Relaxed structures: Zn5Se4Te

In Zn5Se4Te, one Zn atom in 15 (site 3 of 5) was replaced by Ga or Bi. All runs used one cell of 30 atoms, in which the atoms and the lattice relaxed.

Zn5Se4Te (Cm), relaxed in LDA (VASP):
{"group": "Cm", "cell": {"a": 6.939, "b": 4.007, "c": 16.506, "beta": 98.07}, "sites": [["Se", "2a", 0.1474, 0.5, 0.9426], ["Se", "2a", 0.2492, 0, 0.7477], ["Se", "2a", 0.3508, 0.5, 0.5529], ["Se", "2a", 0.4529, 0, 0.358], ["Te", "2a", 0.0494, 0, 0.1484], ["Zn", "2a", 0.0982, 0.5, 0.7946], ["Zn", "2a", 0.1998, 0, 0.5998], ["Zn", "2a", 0.302, 0.5, 0.4049], ["Zn", "2a", 0.4037, 0, 0.2111], ["Zn", "2a", 0.4966, 0.5, 0.9899]]}

Zn5Se4Te (Cm), relaxed in r2SCAN+D3(BJ) (GPAW):
{"group": "Cm", "cell": {"a": 7.001, "b": 4.042, "c": 16.648, "beta": 98.08}, "sites": [["Se", "2a", 0.1476, 0.5, 0.9427], ["Se", "2a", 0.2493, 0, 0.7477], ["Se", "2a", 0.3507, 0.5, 0.5527], ["Se", "2a", 0.4529, 0, 0.3578], ["Te", "2a", 0.0493, 0, 0.1487], ["Zn", "2a", 0.0983, 0.5, 0.7947], ["Zn", "2a", 0.1997, 0, 0.5998], ["Zn", "2a", 0.302, 0.5, 0.4047], ["Zn", "2a", 0.4033, 0, 0.2108], ["Zn", "2a", 0.4969, 0.5, 0.9902]]}

Ga substituting for Zn (site 3 of 5) in Zn5Se4Te (Cm), 1 in 15, relaxed in LDA (VASP):
30
Lattice="6.0626 -3.5003 0.0037 6.0515 3.4809 0.0018 -2.0133 1.1624 16.378" pbc="T T T"
Zn 0.003 -0.002 0.186
Zn 4.036 -0.008 0.183
Zn 8.076 -0.011 0.185
Se 2.019 -1.166 0.941
Se 6.057 -1.171 0.937
Se 4.032 2.321 0.935
Zn 2.024 -1.169 3.363
Zn 6.062 -1.174 3.361
Zn 4.037 2.318 3.359
Se 4.041 -2.333 4.117
Se 2.017 1.161 4.118
Se 6.054 1.153 4.12
Zn 4.02 -2.321 6.534
Zn 6.056 1.136 6.536
Zn 2.033 1.168 6.534
Se -0.008 0.005 7.266
Se 4.035 -0.003 7.312
Se 8.072 -0.012 7.314
Zn 4.049 -0.007 9.728
Zn 8.082 -0.022 9.73
Ga 0.021 -0.012 9.764
Se 2.099 -1.212 10.545
Se 6.057 -1.108 10.54
Se 3.977 2.29 10.538
Zn 2.041 -1.178 12.961
Zn 6.068 -1.174 12.957
Zn 4.039 2.313 12.955
Te 4.055 -2.341 13.962
Te 2.021 1.155 13.953
Te 6.062 1.154 13.955

Bi substituting for Zn (site 3 of 5) in Zn5Se4Te (Cm), 1 in 15, relaxed in LDA (VASP):
30
Lattice="6.0419 -3.4883 -0.0206 6.0823 3.5584 -0.0103 -2.0557 1.1869 16.5015" pbc="T T T"
Zn -0.009 0.005 0.155
Zn 4.029 0.002 0.21
Zn 8.095 0.068 0.2
Se 6.075 -1.15 0.917
Se 4.074 2.36 0.928
Se 2.001 -1.155 0.957
Zn 6.082 -1.164 3.341
Zn 2.018 -1.165 3.373
Zn 4.089 2.361 3.351
Se 4.046 -2.336 4.077
Se 2.077 1.179 4.115
Se 6.1 1.17 4.105
Zn 4.057 -2.343 6.495
Zn 6.136 1.11 6.524
Zn 2.147 1.178 6.534
Se 0.087 -0.05 7.084
Se 4.119 -0.024 7.34
Se 8.162 0.003 7.329
Zn 4.012 -0.106 9.77
Zn 8.18 0.137 9.76
Bi -0.59 0.341 9.778
Se 1.996 -1.153 10.524
Se 6.114 -0.646 10.795
Se 3.656 2.075 10.806
Zn 1.966 -1.135 12.934
Zn 6.024 -1.059 13.17
Zn 3.969 2.359 13.181
Te 3.968 -2.291 14.018
Te 1.958 1.147 14.118
Te 6.068 1.289 14.108

Bi substituting for Zn (site 3 of 5) in Zn5Se4Te (Cm), 1 in 15, relaxed in r2SCAN+D3(BJ) (GPAW):
30
Lattice="6.1012 -3.5225 -0.0214 6.1354 3.5818 -0.0107 -2.0774 1.1994 16.6363" pbc="T T T"
Zn -0.002 0.001 0.146
Zn 4.071 -0.003 0.204
Zn 8.174 0.058 0.193
Se 6.134 -1.168 0.923
Se 4.113 2.376 0.934
Se 2.024 -1.168 0.963
Zn 2.041 -1.178 3.397
Zn 6.142 -1.183 3.364
Zn 4.13 2.376 3.375
Se 4.086 -2.359 4.111
Se 2.099 1.187 4.146
Se 6.157 1.171 4.135
Zn 4.096 -2.365 6.55
Zn 6.19 1.116 6.575
Zn 2.163 1.186 6.586
Se 0.087 -0.05 7.145
Se 4.153 -0.02 7.401
Se 8.23 -0.005 7.391
Zn 4.044 -0.106 9.861
Zn 8.249 0.133 9.851
Bi -0.62 0.358 9.856
Se 2.034 -1.174 10.623
Se 6.162 -0.662 10.882
Se 3.688 2.098 10.893
Zn 1.988 -1.148 13.048
Zn 6.081 -1.068 13.276
Zn 4 2.372 13.287
Te 4.01 -2.315 14.13
Te 1.971 1.16 14.232
Te 6.116 1.295 14.221
